Relaxed structures: TaS2

The amount of Sc in TaS2 was varied, by putting it in place of one Ta atom in cells of 27 and 12 atoms. In each cell the atoms and the lattice relaxed.

TaS2 (P-3m1), relaxed in vdW-DF2 (SIESTA):
{"group": "P-3m1", "cell": {"a": 3.49, "c": 6.064}, "sites": [["S", "2d", "1/3", "2/3", 0.2515], ["Ta", "1a", 0, 0, 0]]}

Sc substituting for Ta in TaS2 (P-3m1), 11.1% Sc, relaxed in r2SCAN+D3(BJ) (VASP):
{"group": "R-3m", "cell": {"a": 10.209, "c": 17.694}, "sites": [["S", "18h", 0.1038, 0.5519, 0.5816], ["S", "18h", 0.1106, 0.5553, 0.9155], ["S", "18h", 0.1107, 0.2214, 0.5819], ["Sc", "3a", 0, 0, 0], ["Ta", "6c", 0, 0, 0.3333], ["Ta", "18f", 0, 0.3326, 0]]}

Sc substituting for Ta in TaS2 (P-3m1), 11.1% Sc, relaxed in PBE+D3(BJ) (GPAW):
{"group": "R-3m", "cell": {"a": 10.104, "c": 17.239}, "sites": [["S", "18h", 0.1048, 0.5524, 0.5784], ["S", "18h", 0.1106, 0.2212, 0.5782], ["S", "18h", 0.1108, 0.5554, 0.9112], ["Sc", "3a", 0, 0, 0], ["Ta", "6c", 0, 0, 0.3329], ["Ta", "18f", 0, 0.3337, 0]]}

Sc substituting for Ta in TaS2 (P-3m1), 11.1% Sc, relaxed in vdW-DF2 (SIESTA):
{"group": "R-3m", "cell": {"a": 10.571, "c": 18.117}, "sites": [["S", "18h", 0.1039, 0.5519, 0.583], ["S", "18h", 0.1104, 0.5552, 0.9173], ["S", "18h", 0.1108, 0.2215, 0.5832], ["Sc", "3a", 0, 0, 0], ["Ta", "6c", 0, 0, 0.3334], ["Ta", "18f", 0, 0.3315, 0]]}

Sc substituting for Ta in TaS2 (P-3m1), 25% Sc, relaxed in r2SCAN+D3(BJ) (VASP):
{"group": "P-3m1", "cell": {"a": 6.905, "c": 5.842}, "sites": [["S", "2d", "1/3", "2/3", 0.7471], ["S", "6i", 0.1715, 0.343, 0.2525], ["Sc", "1a", 0, 0, 0], ["Ta", "3e", 0, 0.5, 0]]}

Sc substituting for Ta in TaS2 (P-3m1), 25% Sc, relaxed in PBE+D3(BJ) (GPAW):
{"group": "P-3m1", "cell": {"a": 6.833, "c": 5.702}, "sites": [["S", "2d", "1/3", "2/3", 0.7358], ["S", "6i", 0.1707, 0.3414, 0.2628], ["Sc", "1a", 0, 0, 0], ["Ta", "3e", 0, 0.5, 0]]}

Sc substituting for Ta in TaS2 (P-3m1), 25% Sc, relaxed in vdW-DF2 (SIESTA):
{"group": "P-3m1", "cell": {"a": 7.132, "c": 5.991}, "sites": [["S", "2d", "1/3", "2/3", 0.2491], ["S", "6i", 0.1715, 0.3431, 0.7524], ["Sc", "1a", 0, 0, 0], ["Ta", "3e", 0, 0.5, 0]]}
